Relaxed structures: Ru4Pt

The amount of Au in Ru4Pt was varied, by putting it in place of one Pt atom in cells of 30 and 20 atoms. In each cell the atoms and the lattice relaxed.

Ru4Pt (P63/mmc), relaxed in HSE12s:
{"group": "P6_3/mmc", "cell": {"a": 2.69, "c": 21.466}, "sites": [["Pt", "2c", "1/3", "2/3", 0.25], ["Ru", "4f", "1/3", "2/3", 0.0488], ["Ru", "4f", "1/3", "2/3", 0.6439]]}

Au substituting for Pt in Ru4Pt (P63/mmc), 16.7% Au, relaxed in r2SCAN:
{"group": "P-62m", "cell": {"a": 4.713, "c": 21.738}, "sites": [["Au", "1b", 0, 0, 0.5], ["Pt", "2d", "1/3", "2/3", 0.5], ["Pt", "3f", 0, 0.6667, 0], ["Ru", "2e", 0, 0, 0.1049], ["Ru", "2e", 0, 0, 0.2985], ["Ru", "4h", "1/3", "2/3", 0.1048], ["Ru", "4h", "1/3", "2/3", 0.2979], ["Ru", "6i", 0, 0.6632, 0.3932], ["Ru", "6i", 0, 0.6668, 0.2003]]}

Au substituting for Pt in Ru4Pt (P63/mmc), 16.7% Au, relaxed in PBEsol:
{"group": "P-62m", "cell": {"a": 4.692, "c": 21.626}, "sites": [["Au", "1b", 0, 0, 0.5], ["Pt", "2d", "1/3", "2/3", 0.5], ["Pt", "3f", 0, 0.6667, 0], ["Ru", "2e", 0, 0, 0.1046], ["Ru", "2e", 0, 0, 0.2987], ["Ru", "4h", "1/3", "2/3", 0.1045], ["Ru", "4h", "1/3", "2/3", 0.2981], ["Ru", "6i", 0, 0.6634, 0.3937], ["Ru", "6i", 0, 0.6668, 0.2004]]}

Au substituting for Pt in Ru4Pt (P63/mmc), 16.7% Au, relaxed in r2SCAN+SOC:
{"group": "P-62m", "cell": {"a": 4.714, "c": 21.724}, "sites": [["Au", "1b", 0, 0, 0.5], ["Pt", "2d", "1/3", "2/3", 0.5], ["Pt", "3f", 0, 0.6667, 0], ["Ru", "2e", 0, 0, 0.1047], ["Ru", "2e", 0, 0, 0.2985], ["Ru", "4h", "1/3", "2/3", 0.1046], ["Ru", "4h", "1/3", "2/3", 0.298], ["Ru", "6i", 0, 0.6634, 0.3933], ["Ru", "6i", 0, 0.6668, 0.2003]]}

Au substituting for Pt in Ru4Pt (P63/mmc), 16.7% Au, relaxed in HSE06:
{"group": "P-62m", "cell": {"a": 4.683, "c": 21.601}, "sites": [["Au", "1b", 0, 0, 0.5], ["Pt", "2d", "1/3", "2/3", 0.5], ["Pt", "3f", 0, 0.6667, 0], ["Ru", "2e", 0, 0, 0.1056], ["Ru", "2e", 0, 0, 0.2982], ["Ru", "4h", "1/3", "2/3", 0.1055], ["Ru", "4h", "1/3", "2/3", 0.2976], ["Ru", "6i", 0, 0.6627, 0.3924], ["Ru", "6i", 0, 0.6667, 0.2007]]}

Au substituting for Pt in Ru4Pt (P63/mmc), 25% Au, relaxed in r2SCAN:
{"group": "P-6m2", "cell": {"a": 2.72, "c": 43.629}, "sites": [["Au", "1e", "2/3", "1/3", 0], ["Pt", "1f", "2/3", "1/3", 0.5], ["Pt", "2h", "1/3", "2/3", 0.2515], ["Ru", "2h", "1/3", "2/3", 0.0557], ["Ru", "2h", "1/3", "2/3", 0.1516], ["Ru", "2h", "1/3", "2/3", 0.3514], ["Ru", "2h", "1/3", "2/3", 0.4477], ["Ru", "2i", "2/3", "1/3", 0.1028], ["Ru", "2i", "2/3", "1/3", 0.1993], ["Ru", "2i", "2/3", "1/3", 0.3038], ["Ru", "2i", "2/3", "1/3", 0.4001]]}

Au substituting for Pt in Ru4Pt (P63/mmc), 25% Au, relaxed in PBEsol:
{"group": "P-6m2", "cell": {"a": 2.708, "c": 43.384}, "sites": [["Au", "1e", "2/3", "1/3", 0], ["Pt", "1f", "2/3", "1/3", 0.5], ["Pt", "2h", "1/3", "2/3", 0.2513], ["Ru", "2h", "1/3", "2/3", 0.0552], ["Ru", "2h", "1/3", "2/3", 0.1514], ["Ru", "2h", "1/3", "2/3", 0.3512], ["Ru", "2h", "1/3", "2/3", 0.4479], ["Ru", "2i", "2/3", "1/3", 0.1024], ["Ru", "2i", "2/3", "1/3", 0.1992], ["Ru", "2i", "2/3", "1/3", 0.3034], ["Ru", "2i", "2/3", "1/3", 0.4001]]}

Au substituting for Pt in Ru4Pt (P63/mmc), 25% Au, relaxed in r2SCAN+SOC:
{"group": "P-6m2", "cell": {"a": 2.721, "c": 43.589}, "sites": [["Au", "1e", "2/3", "1/3", 0], ["Pt", "1f", "2/3", "1/3", 0.5], ["Pt", "2h", "1/3", "2/3", 0.2514], ["Ru", "2h", "1/3", "2/3", 0.0555], ["Ru", "2h", "1/3", "2/3", 0.1515], ["Ru", "2h", "1/3", "2/3", 0.3513], ["Ru", "2h", "1/3", "2/3", 0.4478], ["Ru", "2i", "2/3", "1/3", 0.1026], ["Ru", "2i", "2/3", "1/3", 0.1993], ["Ru", "2i", "2/3", "1/3", 0.3036], ["Ru", "2i", "2/3", "1/3", 0.4001]]}

Au substituting for Pt in Ru4Pt (P63/mmc), 25% Au, relaxed in HSE06:
{"group": "P-6m2", "cell": {"a": 2.705, "c": 43.289}, "sites": [["Au", "1e", "2/3", "1/3", 0], ["Pt", "1f", "2/3", "1/3", 0.5], ["Pt", "2h", "1/3", "2/3", 0.2515], ["Ru", "2h", "1/3", "2/3", 0.0562], ["Ru", "2h", "1/3", "2/3", 0.1516], ["Ru", "2h", "1/3", "2/3", 0.3515], ["Ru", "2h", "1/3", "2/3", 0.4474], ["Ru", "2i", "2/3", "1/3", 0.103], ["Ru", "2i", "2/3", "1/3", 0.1989], ["Ru", "2i", "2/3", "1/3", 0.3042], ["Ru", "2i", "2/3", "1/3", 0.4]]}

Au substituting for Pt in Ru4Pt (P63/mmc), 25% Au, relaxed in HSE12s:
{"group": "P-6m2", "cell": {"a": 2.695, "c": 43.165}, "sites": [["Au", "1e", "2/3", "1/3", 0], ["Pt", "1f", "2/3", "1/3", 0.5], ["Pt", "2h", "1/3", "2/3", 0.2516], ["Ru", "2h", "1/3", "2/3", 0.0565], ["Ru", "2h", "1/3", "2/3", 0.1517], ["Ru", "2h", "1/3", "2/3", 0.3516], ["Ru", "2h", "1/3", "2/3", 0.4473], ["Ru", "2i", "2/3", "1/3", 0.1032], ["Ru", "2i", "2/3", "1/3", 0.1989], ["Ru", "2i", "2/3", "1/3", 0.3044], ["Ru", "2i", "2/3", "1/3", 0.4001]]}
